Relaxed structures: Na2O

Biaxial strain was applied to Na2O in the (111) plane. Positive strain is tensile. The atoms and the rest of the lattice relaxed, so that the only stress is the imposed one.

Na2O (Fd-3m), relaxed in r2SCAN+D3(BJ)-ATM (our DFT code):
{"group": "Fd-3m", "origin": 2, "cell": {"a": 9.905}, "sites": [["Na", "16d", 0, 0, 0.5], ["O", "8b", 0.125, 0.125, 0.625]]}

Na2O (Fd-3m), relaxed in r2SCAN0 (VASP):
{"group": "Fd-3m", "origin": 2, "cell": {"a": 9.911}, "sites": [["Na", "16d", 0, 0, 0.5], ["O", "8b", 0.125, 0.125, 0.625]]}

Na2O (Fd-3m), relaxed in LDA (SIESTA):
{"group": "Fd-3m", "origin": 2, "cell": {"a": 9.788}, "sites": [["Na", "16d", 0, 0, 0.5], ["O", "8b", 0.125, 0.125, 0.625]]}

Na2O (Fd-3m), -2% biaxial strain in the (111) plane, relaxed in HSE06 (our DFT code):
{"group": "R-3m", "cell": {"a": 6.878, "c": 17.594}, "sites": [["Na", "3a", 0, 0, 0], ["Na", "9d", 0, 0.5, 0.5], ["O", "6c", 0, 0, 0.1219]]}

Na2O (Fd-3m), -2% biaxial strain in the (111) plane, relaxed in PBEsol (our DFT code):
{"group": "R-3m", "cell": {"a": 6.888, "c": 17.624}, "sites": [["Na", "3b", 0, 0, 0.5], ["Na", "9e", 0, 0.5, 0], ["O", "6c", 0, 0, 0.3781]]}

Na2O (Fd-3m), -2% biaxial strain in the (111) plane, relaxed in r2SCAN (our DFT code):
{"group": "R-3m", "cell": {"a": 6.887, "c": 17.623}, "sites": [["Na", "3a", 0, 0, 0], ["Na", "9d", 0, 0.5, 0.5], ["O", "6c", 0, 0, 0.1219]]}

Na2O (Fd-3m), -2% biaxial strain in the (111) plane, relaxed in r2SCAN+D3(BJ)-ATM (our DFT code):
{"group": "R-3m", "cell": {"a": 6.864, "c": 17.574}, "sites": [["Na", "3a", 0, 0, 0], ["Na", "9d", 0, 0.5, 0.5], ["O", "6c", 0, 0, 0.1218]]}

Na2O (Fd-3m), -2% biaxial strain in the (111) plane, relaxed in r2SCAN0 (VASP):
{"group": "R-3m", "cell": {"a": 6.867, "c": 17.539}, "sites": [["Na", "3b", 0, 0, 0.5], ["Na", "9e", 0, 0.5, 0], ["O", "6c", 0, 0, 0.378]]}

Na2O (Fd-3m), -2% biaxial strain in the (111) plane, relaxed in LDA (SIESTA):
{"group": "R-3m", "cell": {"a": 6.783, "c": 17.367}, "sites": [["Na", "3b", 0, 0, 0.5], ["Na", "9e", 0, 0.5, 0], ["O", "6c", 0, 0, 0.3782]]}

Na2O (Fd-3m), -1% biaxial strain in the (111) plane, relaxed in HSE06 (our DFT code):
{"group": "R-3m", "cell": {"a": 6.948, "c": 17.393}, "sites": [["Na", "3b", 0, 0, 0.5], ["Na", "9e", 0, 0.5, 0], ["O", "6c", 0, 0, 0.3766]]}

Na2O (Fd-3m), -1% biaxial strain in the (111) plane, relaxed in PBEsol (our DFT code):
{"group": "R-3m", "cell": {"a": 6.958, "c": 17.42}, "sites": [["Na", "3b", 0, 0, 0.5], ["Na", "9e", 0, 0.5, 0], ["O", "6c", 0, 0, 0.3766]]}

Na2O (Fd-3m), -1% biaxial strain in the (111) plane, relaxed in r2SCAN (our DFT code):
{"group": "R-3m", "cell": {"a": 6.958, "c": 17.419}, "sites": [["Na", "3a", 0, 0, 0], ["Na", "9d", 0, 0.5, 0.5], ["O", "6c", 0, 0, 0.1234]]}

Na2O (Fd-3m), -1% biaxial strain in the (111) plane, relaxed in r2SCAN+D3(BJ)-ATM (our DFT code):
{"group": "R-3m", "cell": {"a": 6.934, "c": 17.366}, "sites": [["Na", "3a", 0, 0, 0], ["Na", "9d", 0, 0.5, 0.5], ["O", "6c", 0, 0, 0.1234]]}

Na2O (Fd-3m), -1% biaxial strain in the (111) plane, relaxed in r2SCAN0 (VASP):
{"group": "R-3m", "cell": {"a": 6.937, "c": 17.356}, "sites": [["Na", "3a", 0, 0, 0], ["Na", "9d", 0, 0.5, 0.5], ["O", "6c", 0, 0, 0.1234]]}

Na2O (Fd-3m), -1% biaxial strain in the (111) plane, relaxed in LDA (SIESTA):
{"group": "R-3m", "cell": {"a": 6.852, "c": 17.162}, "sites": [["Na", "3a", 0, 0, 0], ["Na", "9d", 0, 0.5, 0.5], ["O", "6c", 0, 0, 0.1234]]}

Na2O (Fd-3m), +1% biaxial strain in the (111) plane, relaxed in HSE06 (our DFT code):
{"group": "R-3m", "cell": {"a": 7.089, "c": 16.992}, "sites": [["Na", "3b", 0, 0, 0.5], ["Na", "9e", 0, 0.5, 0], ["O", "6c", 0, 0, 0.3734]]}

Na2O (Fd-3m), +1% biaxial strain in the (111) plane, relaxed in PBEsol (our DFT code):
{"group": "R-3m", "cell": {"a": 7.099, "c": 17.014}, "sites": [["Na", "3b", 0, 0, 0.5], ["Na", "9e", 0, 0.5, 0], ["O", "6c", 0, 0, 0.3734]]}

Na2O (Fd-3m), +1% biaxial strain in the (111) plane, relaxed in r2SCAN (our DFT code):
{"group": "R-3m", "cell": {"a": 7.098, "c": 17.013}, "sites": [["Na", "3b", 0, 0, 0.5], ["Na", "9e", 0, 0.5, 0], ["O", "6c", 0, 0, 0.3734]]}

Na2O (Fd-3m), +1% biaxial strain in the (111) plane, relaxed in r2SCAN+D3(BJ)-ATM (our DFT code):
{"group": "R-3m", "cell": {"a": 7.074, "c": 16.949}, "sites": [["Na", "3b", 0, 0, 0.5], ["Na", "9e", 0, 0.5, 0], ["O", "6c", 0, 0, 0.3733]]}

Na2O (Fd-3m), +1% biaxial strain in the (111) plane, relaxed in r2SCAN0 (VASP):
{"group": "R-3m", "cell": {"a": 7.078, "c": 16.948}, "sites": [["Na", "3b", 0, 0, 0.5], ["Na", "9e", 0, 0.5, 0], ["O", "6c", 0, 0, 0.3733]]}

Na2O (Fd-3m), +1% biaxial strain in the (111) plane, relaxed in LDA (SIESTA):
{"group": "R-3m", "cell": {"a": 6.99, "c": 16.752}, "sites": [["Na", "3b", 0, 0, 0.5], ["Na", "9e", 0, 0.5, 0], ["O", "6c", 0, 0, 0.3734]]}

Na2O (Fd-3m), +2% biaxial strain in the (111) plane, relaxed in HSE06 (our DFT code):
{"group": "R-3m", "cell": {"a": 7.159, "c": 16.796}, "sites": [["Na", "3b", 0, 0, 0.5], ["Na", "9e", 0, 0.5, 0], ["O", "6c", 0, 0, 0.3718]]}

Na2O (Fd-3m), +2% biaxial strain in the (111) plane, relaxed in PBEsol (our DFT code):
{"group": "R-3m", "cell": {"a": 7.169, "c": 16.817}, "sites": [["Na", "3b", 0, 0, 0.5], ["Na", "9e", 0, 0.5, 0], ["O", "6c", 0, 0, 0.3718]]}

Na2O (Fd-3m), +2% biaxial strain in the (111) plane, relaxed in r2SCAN (our DFT code):
{"group": "R-3m", "cell": {"a": 7.169, "c": 16.815}, "sites": [["Na", "3b", 0, 0, 0.5], ["Na", "9e", 0, 0.5, 0], ["O", "6c", 0, 0, 0.3718]]}

Na2O (Fd-3m), +2% biaxial strain in the (111) plane, relaxed in r2SCAN+D3(BJ)-ATM (our DFT code):
{"group": "R-3m", "cell": {"a": 7.144, "c": 16.746}, "sites": [["Na", "3b", 0, 0, 0.5], ["Na", "9e", 0, 0.5, 0], ["O", "6c", 0, 0, 0.3717]]}

Na2O (Fd-3m), +2% biaxial strain in the (111) plane, relaxed in r2SCAN0 (VASP):
{"group": "R-3m", "cell": {"a": 7.148, "c": 16.722}, "sites": [["Na", "3b", 0, 0, 0.5], ["Na", "9e", 0, 0.5, 0], ["O", "6c", 0, 0, 0.3715]]}

Na2O (Fd-3m), +2% biaxial strain in the (111) plane, relaxed in LDA (SIESTA):
{"group": "R-3m", "cell": {"a": 7.06, "c": 16.552}, "sites": [["Na", "3b", 0, 0, 0.5], ["Na", "9e", 0, 0.5, 0], ["O", "6c", 0, 0, 0.3717]]}

Na2O (Fd-3m), +2% biaxial strain in the (111) plane, other dimensions held, relaxed in HSE06 (our DFT code):
{"group": "R-3m", "cell": {"a": 7.159, "c": 17.191}, "sites": [["Na", "3b", 0, 0, 0.5], ["Na", "9e", 0, 0.5, 0], ["O", "6c", 0, 0, 0.3736]]}

Na2O (Fd-3m), +2% biaxial strain in the (111) plane, other dimensions held, relaxed in PBEsol (our DFT code):
{"group": "R-3m", "cell": {"a": 7.169, "c": 17.216}, "sites": [["Na", "3b", 0, 0, 0.5], ["Na", "9e", 0, 0.5, 0], ["O", "6c", 0, 0, 0.3736]]}

Na2O (Fd-3m), +2% biaxial strain in the (111) plane, other dimensions held, relaxed in r2SCAN (our DFT code):
{"group": "R-3m", "cell": {"a": 7.169, "c": 17.215}, "sites": [["Na", "3b", 0, 0, 0.5], ["Na", "9e", 0, 0.5, 0], ["O", "6c", 0, 0, 0.3736]]}

Na2O (Fd-3m), +2% biaxial strain in the (111) plane, other dimensions held, relaxed in r2SCAN+D3(BJ)-ATM (our DFT code):
{"group": "R-3m", "cell": {"a": 7.144, "c": 17.157}, "sites": [["Na", "3b", 0, 0, 0.5], ["Na", "9e", 0, 0.5, 0], ["O", "6c", 0, 0, 0.3736]]}

Na2O (Fd-3m), +2% biaxial strain in the (111) plane, other dimensions held, relaxed in r2SCAN0 (VASP):
{"group": "R-3m", "cell": {"a": 7.148, "c": 17.165}, "sites": [["Na", "3b", 0, 0, 0.5], ["Na", "9e", 0, 0.5, 0], ["O", "6c", 0, 0, 0.3736]]}

Na2O (Fd-3m), +2% biaxial strain in the (111) plane, other dimensions held, relaxed in LDA (SIESTA):
{"group": "R-3m", "cell": {"a": 7.06, "c": 16.954}, "sites": [["Na", "3b", 0, 0, 0.5], ["Na", "9e", 0, 0.5, 0], ["O", "6c", 0, 0, 0.3736]]}
